Relaxed structures: InAl3P2Sb2

One point defect at a time was put into InAl3P2Sb2: Al vacancy (next to 4 Sb); In-on-P antisite (next to 3 Al and 1 In); Sb-on-In antisite. The perfect cell has 32 atoms. Its lattice was held, and the atoms relaxed.

InAl3P2Sb2 (P3m1), relaxed in r2SCAN (our DFT code):
{"group": "P3m1", "cell": {"a": 4.183, "c": 13.805}, "sites": [["Al", "1a", 0, 0, 0.2659], ["Al", "1a", 0, 0, 0.7352], ["Al", "1c", "2/3", "1/3", 0.0007], ["In", "1c", "2/3", "1/3", 0.5006], ["P", "1a", 0, 0, 0.4378], ["P", "1c", "2/3", "1/3", 0.6874], ["Sb", "1a", 0, 0, 0.9288], ["Sb", "1c", "2/3", "1/3", 0.1935]]}

InAl3P2Sb2 (P3m1), relaxed in TM (VASP):
{"group": "P3m1", "cell": {"a": 4.157, "c": 13.747}, "sites": [["Al", "1a", 0, 0, 0.2658], ["Al", "1a", 0, 0, 0.7333], ["Al", "1c", "2/3", "1/3", 0.9992], ["In", "1c", "2/3", "1/3", 0.4989], ["P", "1a", 0, 0, 0.5618], ["P", "1c", "2/3", "1/3", 0.312], ["Sb", "1a", 0, 0, 0.0722], ["Sb", "1c", "2/3", "1/3", 0.8067]]}

A neutral Al vacancy (next to 4 Sb) in InAl3P2Sb2 (P3m1), 32-atom cell, spin-polarized, relaxed in r2SCAN (our DFT code):
{"group": "P3m1", "cell": {"a": 8.365, "c": 13.805}, "sites": [["Al", "1c", "2/3", "1/3", 0.2653], ["Al", "1c", "2/3", "1/3", 0.7359], ["Al", "3d", 0.0055, 0.5027, 0.998], ["Al", "3d", 0.1581, 0.3162, 0.2685], ["Al", "3d", 0.1665, 0.333, 0.7372], ["In", "1a", 0, 0, 0.5025], ["In", "3d", 0.5003, 0.0006, 0.502], ["P", "1a", 0, 0, 0.6876], ["P", "1c", "2/3", "1/3", 0.4365], ["P", "3d", 0.1665, 0.3331, 0.439], ["P", "3d", 0.5002, 0.0005, 0.6883], ["Sb", "1a", 0, 0, 0.1729], ["Sb", "1c", "2/3", "1/3", 0.9302], ["Sb", "3d", 0.0056, 0.5028, 0.1924], ["Sb", "3d", 0.1524, 0.3047, 0.9309]]}

A neutral Al vacancy (next to 4 Sb) in InAl3P2Sb2 (P3m1), 32-atom cell, spin-polarized, relaxed in PBEsol (VASP):
{"group": "P3m1", "cell": {"a": 8.345, "c": 13.768}, "sites": [["Al", "1c", "2/3", "1/3", 0.2646], ["Al", "1c", "2/3", "1/3", 0.7364], ["Al", "3d", 0.0125, 0.5062, 0.9946], ["Al", "3d", 0.1571, 0.3142, 0.2686], ["Al", "3d", 0.1657, 0.3314, 0.7385], ["In", "1a", 0, 0, 0.5027], ["In", "3d", 0.5003, 0.0006, 0.5028], ["P", "1a", 0, 0, 0.6872], ["P", "1c", "2/3", "1/3", 0.4368], ["P", "3d", 0.0003, 0.5002, 0.6895], ["P", "3d", 0.1665, 0.3329, 0.4396], ["Sb", "1a", 0, 0, 0.1681], ["Sb", "1c", "2/3", "1/3", 0.9314], ["Sb", "3d", 0.0079, 0.5039, 0.1905], ["Sb", "3d", 0.1424, 0.2847, 0.9332]]}

A neutral Al vacancy (next to 4 Sb) in InAl3P2Sb2 (P3m1), 32-atom cell, spin-polarized, relaxed in TM (VASP):
{"group": "P3m1", "cell": {"a": 8.314, "c": 13.747}, "sites": [["Al", "1c", "2/3", "1/3", 0.2633], ["Al", "1c", "2/3", "1/3", 0.7375], ["Al", "3d", 0.0132, 0.5066, 0.9948], ["Al", "3d", 0.1566, 0.3131, 0.2694], ["Al", "3d", 0.1657, 0.3314, 0.7381], ["In", "1a", 0, 0, 0.5022], ["In", "3d", 0.501, 0.0021, 0.5036], ["P", "1a", 0, 0, 0.6872], ["P", "1c", "2/3", "1/3", 0.4348], ["P", "3d", 0.1669, 0.3338, 0.4395], ["P", "3d", 0.5001, 0.0002, 0.6904], ["Sb", "1a", 0, 0, 0.1683], ["Sb", "1c", "2/3", "1/3", 0.9321], ["Sb", "3d", 0.0093, 0.5047, 0.1902], ["Sb", "3d", 0.1435, 0.287, 0.932]]}

A neutral In-on-P antisite (next to 3 Al and 1 In) in InAl3P2Sb2 (P3m1), 32-atom cell, relaxed in r2SCAN (our DFT code):
{"group": "P3m1", "cell": {"a": 8.365, "c": 13.805}, "sites": [["Al", "1a", 0, 0, 0.9984], ["Al", "1c", "2/3", "1/3", 0.2715], ["Al", "1c", "2/3", "1/3", 0.7339], ["Al", "3d", 0.1675, 0.3351, 0.2628], ["Al", "3d", 0.1818, 0.3635, 0.7405], ["Al", "3d", 0.5026, 0.0052, 0.004], ["In", "1a", 0, 0, 0.4972], ["In", "1a", 0, 0, 0.6954], ["In", "3d", 0.0051, 0.5026, 0.4974], ["P", "1c", "2/3", "1/3", 0.4423], ["P", "3d", 0.0004, 0.5002, 0.6851], ["P", "3d", 0.1675, 0.335, 0.4326], ["Sb", "1a", 0, 0, 0.1907], ["Sb", "1c", "2/3", "1/3", 0.9264], ["Sb", "3d", 0.1702, 0.3405, 0.9316], ["Sb", "3d", 0.5025, 0.005, 0.194]]}

A neutral In-on-P antisite (next to 3 Al and 1 In) in InAl3P2Sb2 (P3m1), 32-atom cell, relaxed in PBEsol (VASP):
{"group": "P3m1", "cell": {"a": 8.345, "c": 13.768}, "sites": [["Al", "1a", 0, 0, 0.9965], ["Al", "1c", "2/3", "1/3", 0.2737], ["Al", "1c", "2/3", "1/3", 0.7314], ["Al", "3d", 0.1672, 0.3345, 0.2637], ["Al", "3d", 0.1817, 0.3634, 0.7383], ["Al", "3d", 0.5031, 0.0063, 0.0041], ["In", "1a", 0, 0, 0.5009], ["In", "1a", 0, 0, 0.6998], ["In", "3d", 0.0059, 0.5029, 0.4975], ["P", "1c", "2/3", "1/3", 0.4444], ["P", "3d", 0.0001, 0.5001, 0.6844], ["P", "3d", 0.1667, 0.3334, 0.4339], ["Sb", "1a", 0, 0, 0.1895], ["Sb", "1c", "2/3", "1/3", 0.9244], ["Sb", "3d", 0.1711, 0.3422, 0.9301], ["Sb", "3d", 0.5028, 0.0057, 0.1944]]}

A neutral In-on-P antisite (next to 3 Al and 1 In) in InAl3P2Sb2 (P3m1), 32-atom cell, relaxed in TM (VASP):
{"group": "P3m1", "cell": {"a": 8.314, "c": 13.747}, "sites": [["Al", "1a", 0, 0, 0.9949], ["Al", "1c", "2/3", "1/3", 0.2749], ["Al", "1c", "2/3", "1/3", 0.7307], ["Al", "3d", 0.1667, 0.3333, 0.2631], ["Al", "3d", 0.1834, 0.3668, 0.7386], ["Al", "3d", 0.5037, 0.0075, 0.0047], ["In", "1a", 0, 0, 0.5047], ["In", "1a", 0, 0, 0.7052], ["In", "3d", 0.0073, 0.5037, 0.4967], ["P", "1c", "2/3", "1/3", 0.4449], ["P", "3d", 0.1657, 0.3314, 0.4329], ["P", "3d", 0.5, 0.0001, 0.684], ["Sb", "1a", 0, 0, 0.1875], ["Sb", "1c", "2/3", "1/3", 0.9232], ["Sb", "3d", 0.1718, 0.3435, 0.9299], ["Sb", "3d", 0.5031, 0.0062, 0.1946]]}

A neutral Sb-on-In antisite in InAl3P2Sb2 (P3m1), 32-atom cell, relaxed in r2SCAN (our DFT code):
{"group": "P3m1", "cell": {"a": 8.365, "c": 13.805}, "sites": [["Al", "1a", 0, 0, 0.0017], ["Al", "1c", "2/3", "1/3", 0.2665], ["Al", "1c", "2/3", "1/3", 0.7348], ["Al", "3d", 0.1669, 0.3337, 0.7371], ["Al", "3d", 0.1686, 0.3372, 0.2634], ["Al", "3d", 0.5006, 0.0012, 0.0002], ["In", "3d", 0.5004, 0.0007, 0.5018], ["P", "1a", 0, 0, 0.6981], ["P", "1c", "2/3", "1/3", 0.4382], ["P", "3d", 0.0002, 0.5001, 0.688], ["P", "3d", 0.1743, 0.3486, 0.4339], ["Sb", "1a", 0, 0, 0.1952], ["Sb", "1a", 0, 0, 0.4983], ["Sb", "1c", "2/3", "1/3", 0.9275], ["Sb", "3d", 0.1668, 0.3336, 0.9301], ["Sb", "3d", 0.5012, 0.0024, 0.1921]]}

A neutral Sb-on-In antisite in InAl3P2Sb2 (P3m1), 32-atom cell, relaxed in PBEsol (VASP):
{"group": "P3m1", "cell": {"a": 8.345, "c": 13.768}, "sites": [["Al", "1a", 0, 0, 0.0044], ["Al", "1c", "2/3", "1/3", 0.267], ["Al", "1c", "2/3", "1/3", 0.7345], ["Al", "3d", 0.0003, 0.5001, 0.999], ["Al", "3d", 0.1668, 0.3337, 0.7335], ["Al", "3d", 0.1695, 0.3389, 0.2657], ["In", "3d", 0.5013, 0.0027, 0.5042], ["P", "1a", 0, 0, 0.6892], ["P", "1c", "2/3", "1/3", 0.4393], ["P", "3d", 0.1757, 0.3515, 0.4371], ["P", "3d", 0.5001, 0.0003, 0.6892], ["Sb", "1a", 0, 0, 0.1986], ["Sb", "1a", 0, 0, 0.4942], ["Sb", "1c", "2/3", "1/3", 0.9276], ["Sb", "3d", 0.1654, 0.3308, 0.928], ["Sb", "3d", 0.5011, 0.0021, 0.1919]]}

A neutral Sb-on-In antisite in InAl3P2Sb2 (P3m1), 32-atom cell, relaxed in TM (VASP):
{"group": "P3m1", "cell": {"a": 8.314, "c": 13.747}, "sites": [["Al", "1a", 0, 0, 0.0024], ["Al", "1c", "2/3", "1/3", 0.2672], ["Al", "1c", "2/3", "1/3", 0.7339], ["Al", "3d", 0.1669, 0.3337, 0.7356], ["Al", "3d", 0.1687, 0.3375, 0.2645], ["Al", "3d", 0.5005, 0.001, 0.0001], ["In", "3d", 0.5007, 0.0014, 0.5027], ["P", "1a", 0, 0, 0.6973], ["P", "1c", "2/3", "1/3", 0.4385], ["P", "3d", 0.0002, 0.5001, 0.6887], ["P", "3d", 0.1743, 0.3485, 0.4347], ["Sb", "1a", 0, 0, 0.1956], ["Sb", "1a", 0, 0, 0.4981], ["Sb", "1c", "2/3", "1/3", 0.9265], ["Sb", "3d", 0.1665, 0.3331, 0.9288], ["Sb", "3d", 0.5012, 0.0024, 0.1918]]}
